Trigonal TiPb2O6 from first principles

This crystal was derived from ZrSn2O6 (P-31m) by replacing Zr by Ti, then replacing Sn by Pb.

How was it computed?
r2SCAN: meta-GGA DFT (our DFT code), gave the structure
HSE06: hybrid DFT (VASP), at the r2SCAN geometry
PBEsol: plane-wave DFT (our DFT code), relaxed for itself
SevenNet-0: machine-learned potential, relaxed for itself

Computing times, on virtual CPUs of a shared AMD EPYC server
Method | k-points | One run
r2SCAN (our DFT code) | 5×5×5 | 24 s on 1 CPU
PBEsol (our DFT code) | 5×5×5 | 15 s on 1 CPU
r2SCAN+rVV10 (our DFT code) | 5×5×5 | 11 s on 1 CPU
TM (VASP) | 5×5×5 | not given
r2SCANh (our DFT code) | 3×3×3 | 39 s on 1 CPU
HSE06 (VASP) | 3×3×3 | not given
SevenNet-0 | n/a | under 1 s on 1 CPU
One run is the wall time to compute the 9-atom cell from scratch, at fixed geometry with those k-points, plus any analysis of its bands, orbitals and charges, which differs between methods.

Spin-orbit coupling is left out of the properties listed below, though the crystal holds Pb. A static permittivity above about 25 can be sensitive to the pseudopotential for Ti. Programs then differ by 10 to 40%, and two that agree can share an error.

Where are the atoms?
The crystal is trigonal, P-31m (No. 162), with a = 5.398 Å, c = 4.401 Å. Its sites are O 6k (0, 0.3129, 0.240); Ti 1a (0, 0, 0); Pb 2d (1/3, 2/3, 1/2). Ti has 6 O at 1.99 Å; Pb has 6 O at 2.18 Å.

What is known of its stability?
At 0 K, r2SCAN finds a vibration that is very soft or unstable.

What does the calculation predict?
Property | r2SCAN | HSE06 | PBEsol | SevenNet-0
Band gap (eV) | 1.44 | 2.42 | 0.93 | n/a
Formation energy (eV/atom) | −1.593 | n/a | −1.479 | −1.456
Volume per atom (Å³) | 12.34 | n/a | 12.33 | 12.64
Mean static permittivity | 73.4 | n/a | n/a | n/a
Bulk modulus (GPa) | n/a | n/a | 168 | 128
Harmonic-mean electron mass (m_e) | 0.287 | n/a | 0.244 | n/a

In r2SCAN the gap is direct; the valence edge is mainly O p; the conduction edge is mainly O p and Pb s.